Relaxed structures: AuAg2

In AuAg2, one Au atom in 9 was replaced by Cu, Pd or Cd. All runs used one cell of 27 atoms, in which the atoms and the lattice relaxed.

AuAg2 (Immm), relaxed in r2SCAN:
{"group": "Immm", "cell": {"a": 2.878, "b": 4.168, "c": 8.666}, "sites": [["Ag", "4i", 0, 0, 0.3334], ["Au", "2a", 0, 0, 0]]}

AuAg2 (Immm), relaxed in HSE06:
{"group": "Immm", "cell": {"a": 2.888, "b": 4.206, "c": 8.691}, "sites": [["Ag", "4i", 0, 0, 0.3339], ["Au", "2a", 0, 0, 0]]}

Cu substituting for Au in AuAg2 (Immm), 1 in 9, relaxed in r2SCAN:
{"group": "Immm", "cell": {"a": 8.594, "b": 8.63, "c": 12.474}, "sites": [["Ag", "4g", 0, 0.3285, 0], ["Ag", "8l", 0, 0.3343, 0.3345], ["Ag", "8n", 0.167, 0.1667, 0.5], ["Ag", "16o", 0.1645, 0.1651, 0.1651], ["Au", "4e", 0.1756, 0.5, 0.5], ["Au", "4i", 0, 0, 0.3332], ["Au", "8m", 0.1663, 0.5, 0.1669], ["Cu", "2a", 0, 0, 0]]}

Cu substituting for Au in AuAg2 (Immm), 1 in 9, relaxed in PBEsol:
{"group": "Immm", "cell": {"a": 8.523, "b": 8.555, "c": 12.256}, "sites": [["Ag", "4g", 0, 0.3288, 0], ["Ag", "8l", 0, 0.3339, 0.3341], ["Ag", "8n", 0.1669, 0.1669, 0.5], ["Ag", "16o", 0.1647, 0.1652, 0.165], ["Au", "4e", 0.1736, 0.5, 0.5], ["Au", "4i", 0, 0, 0.3332], ["Au", "8m", 0.1663, 0.5, 0.1668], ["Cu", "2a", 0, 0, 0]]}

Cu substituting for Au in AuAg2 (Immm), 1 in 9, relaxed in HSE06:
{"group": "Immm", "cell": {"a": 8.633, "b": 8.659, "c": 12.587}, "sites": [["Ag", "4g", 0, 0.3302, 0], ["Ag", "8l", 0, 0.3346, 0.3342], ["Ag", "8n", 0.167, 0.1662, 0.5], ["Ag", "16o", 0.165, 0.165, 0.1652], ["Au", "4e", 0.1741, 0.5, 0.5], ["Au", "4i", 0, 0, 0.333], ["Au", "8m", 0.1664, 0.5, 0.1669], ["Cu", "2a", 0, 0, 0]]}

Pd substituting for Au in AuAg2 (Immm), 1 in 9, relaxed in r2SCAN:
{"group": "Immm", "cell": {"a": 8.637, "b": 8.678, "c": 12.405}, "sites": [["Ag", "4g", 0, 0.3312, 0], ["Ag", "8l", 0, 0.3334, 0.3336], ["Ag", "8n", 0.1671, 0.167, 0.5], ["Ag", "16o", 0.1655, 0.1657, 0.1656], ["Au", "4e", 0.1696, 0.5, 0.5], ["Au", "4i", 0, 0, 0.3332], ["Au", "8m", 0.1664, 0.5, 0.1668], ["Pd", "2a", 0, 0, 0]]}

Pd substituting for Au in AuAg2 (Immm), 1 in 9, relaxed in PBEsol:
{"group": "Immm", "cell": {"a": 8.552, "b": 8.582, "c": 12.219}, "sites": [["Ag", "4g", 0, 0.3314, 0], ["Ag", "8l", 0, 0.3333, 0.3336], ["Ag", "8n", 0.167, 0.1671, 0.5], ["Ag", "16o", 0.1656, 0.166, 0.1658], ["Au", "4e", 0.1692, 0.5, 0.5], ["Au", "4i", 0, 0, 0.3332], ["Au", "8m", 0.1665, 0.5, 0.1668], ["Pd", "2a", 0, 0, 0]]}

Pd substituting for Au in AuAg2 (Immm), 1 in 9, relaxed in HSE06:
{"group": "Immm", "cell": {"a": 8.68, "b": 8.725, "c": 12.461}, "sites": [["Ag", "4g", 0, 0.3318, 0], ["Ag", "8l", 0, 0.3337, 0.3335], ["Ag", "8n", 0.1671, 0.1666, 0.5], ["Ag", "16o", 0.1656, 0.1654, 0.1657], ["Au", "4e", 0.1692, 0.5, 0.5], ["Au", "4i", 0, 0, 0.3331], ["Au", "8m", 0.1664, 0.5, 0.1668], ["Pd", "2a", 0, 0, 0]]}

Cd substituting for Au in AuAg2 (Immm), 1 in 9, relaxed in r2SCAN:
{"group": "Immm", "cell": {"a": 8.627, "b": 8.702, "c": 12.539}, "sites": [["Ag", "4g", 0, 0.3342, 0], ["Ag", "8l", 0, 0.3338, 0.3336], ["Ag", "8n", 0.1667, 0.1666, 0.5], ["Ag", "16o", 0.167, 0.1671, 0.1673], ["Au", "4e", 0.1672, 0.5, 0.5], ["Au", "4i", 0, 0, 0.3332], ["Au", "8m", 0.1666, 0.5, 0.1666], ["Cd", "2a", 0, 0, 0]]}

Cd substituting for Au in AuAg2 (Immm), 1 in 9, relaxed in PBEsol:
{"group": "Immm", "cell": {"a": 8.547, "b": 8.589, "c": 12.372}, "sites": [["Ag", "4g", 0, 0.3341, 0], ["Ag", "8l", 0, 0.3336, 0.3335], ["Ag", "8n", 0.1666, 0.1666, 0.5], ["Ag", "16o", 0.1671, 0.1672, 0.1672], ["Au", "4e", 0.1668, 0.5, 0.5], ["Au", "4i", 0, 0, 0.3332], ["Au", "8m", 0.1667, 0.5, 0.1666], ["Cd", "2a", 0, 0, 0]]}

Cd substituting for Au in AuAg2 (Immm), 1 in 9, relaxed in HSE06:
{"group": "Immm", "cell": {"a": 8.655, "b": 8.729, "c": 12.664}, "sites": [["Ag", "4g", 0, 0.335, 0], ["Ag", "8l", 0, 0.3343, 0.3337], ["Ag", "8n", 0.1667, 0.1661, 0.5], ["Ag", "16o", 0.1671, 0.1668, 0.1675], ["Au", "4e", 0.1669, 0.5, 0.5], ["Au", "4i", 0, 0, 0.3333], ["Au", "8m", 0.1666, 0.5, 0.1666], ["Cd", "2a", 0, 0, 0]]}
